Relaxed structures: YNiSi

One point defect at a time was put into YNiSi: Ni vacancy; Y vacancy. The perfect cell has 30 atoms. Its lattice was held, and the atoms relaxed.

YNiSi (I41md), relaxed in r2SCAN:
{"group": "I4_1md", "cell": {"a": 3.997, "c": 13.553}, "sites": [["Ni", "4a", 0, 0, 0.3368], ["Si", "4a", 0, 0, 0.1679], ["Y", "4a", 0, 0, 0.7495]]}

A neutral Ni vacancy in YNiSi (I41md), 30-atom cell, relaxed in r2SCAN:
29
Lattice="3.9967 7.9934 0 -7.9934 3.9967 0 1.9983 -5.995 6.7763" pbc="T T T"
Y -7.977 3.988 0.02
Y -0.017 4.005 0.02
Y -3.979 8.016 0.003
Y -0.018 7.971 0.003
Si -2.016 1.996 1.099
Si -5.978 5.997 1.099
Si -2.029 5.999 1.117
Si -1.968 9.988 1.117
Si 1.998 5.995 1.218
Ni -2.013 0.017 2.207
Ni -5.966 3.996 2.202
Ni -2.028 3.997 2.202
Ni 2.013 3.98 2.207
Ni -1.998 7.993 2.22
Y 0.016 -2.002 3.385
Y -3.998 2.036 3.413
Y 0 1.998 3.37
Y -3.995 5.958 3.413
Y -0.016 5.999 3.385
Si -5.995 0 4.51
Si -2.015 0.019 4.494
Si 1.923 -0.002 4.465
Si -1.923 3.999 4.465
Si 2.015 3.977 4.494
Ni 0.003 -4.026 5.597
Ni -3.999 0.029 5.597
Ni -0.021 0.011 5.608
Ni 0.021 3.986 5.608
Y -1.998 -1.998 6.765

A neutral Ni vacancy in YNiSi (I41md), 30-atom cell, relaxed in PBEsol:
29
Lattice="3.9576 7.9151 0 -7.9151 3.9576 0 1.9788 -5.9363 6.7452" pbc="T T T"
Y 0.019 0.002 0.024
Y -0.019 3.955 0.024
Y -3.936 7.926 0
Y -0.021 7.904 0
Si -1.998 1.978 1.097
Si -5.917 5.937 1.097
Si -2.003 5.936 1.11
Si -1.954 9.894 1.11
Si 1.979 5.936 1.171
Ni -1.996 0.01 2.194
Ni 1.996 3.947 2.194
Ni -5.896 3.958 2.207
Ni -2.019 3.957 2.207
Ni -1.979 7.915 2.211
Y 0.016 -1.977 3.364
Y -3.96 2 3.393
Y 0 1.979 3.358
Y -3.955 5.916 3.393
Y -0.016 5.934 3.364
Si -5.936 0 4.489
Si -1.986 0.012 4.467
Si 1.94 -0.001 4.464
Si 1.986 3.945 4.467
Si -1.94 3.959 4.464
Ni -0.002 -3.975 5.575
Ni -3.955 0.017 5.575
Ni -0.008 0.006 5.583
Ni 0.008 3.952 5.583
Y -1.979 -1.979 6.731

A neutral Y vacancy in YNiSi (I41md), 30-atom cell, relaxed in r2SCAN:
29
Lattice="3.9967 7.9934 0 -7.9934 3.9967 0 1.9983 -5.995 6.7763" pbc="T T T"
Y -4.017 4 0.001
Y 0.02 7.99 0.001
Si -2.012 2.012 1.121
Si -6.005 6.005 1.107
Si -1.998 5.995 1.106
Si 2.008 5.985 1.107
Si -1.985 9.978 1.121
Ni -1.963 -0.004 2.186
Ni -6.031 4.001 2.186
Ni -1.985 4.001 2.232
Ni 1.998 3.997 2.213
Ni -2.012 7.989 2.232
Y 0.013 -2.02 3.387
Y -3.997 1.998 3.409
Y -0.013 2.02 3.387
Y -3.994 5.977 3.396
Y -0.003 6.013 3.396
Si -5.991 0.002 4.534
Si -1.989 -0.01 4.478
Si 1.989 0.01 4.478
Si -2.002 3.995 4.534
Si 1.998 3.997 4.496
Ni -0.008 -3.996 5.617
Ni -3.982 -0.006 5.608
Ni 0 0 5.591
Ni 3.982 0.006 5.608
Ni 0.008 3.996 5.617
Y 1.992 -1.998 6.766
Y -1.992 1.998 6.766

A neutral Y vacancy in YNiSi (I41md), 30-atom cell, relaxed in PBEsol:
29
Lattice="3.9576 7.9151 0 -7.9151 3.9576 0 1.9788 -5.9363 6.7452" pbc="T T T"
Y -3.977 3.959 0.002
Y 0.02 7.914 0.002
Si -1.982 1.989 1.112
Si -5.966 5.937 1.095
Si -1.979 5.936 1.103
Si 2.008 5.936 1.095
Si -1.976 9.884 1.112
Ni -1.926 -0.002 2.183
Ni -5.989 3.959 2.183
Ni -1.957 3.961 2.227
Ni 1.979 3.958 2.2
Ni -2 7.912 2.227
Y 0.015 -2.006 3.38
Y -3.958 1.979 3.389
Y -0.015 2.006 3.38
Y -3.963 5.917 3.369
Y 0.005 5.955 3.369
Si -5.932 -0.007 4.517
Si -1.968 -0.014 4.458
Si 1.968 0.014 4.458
Si -1.983 3.965 4.517
Si 1.979 3.958 4.472
Ni -0.008 -3.968 5.594
Ni -3.942 -0.018 5.581
Ni 0 0 5.574
Ni 3.942 0.018 5.581
Ni 0.008 3.968 5.594
Y 1.977 -1.968 6.731
Y -1.977 1.968 6.731
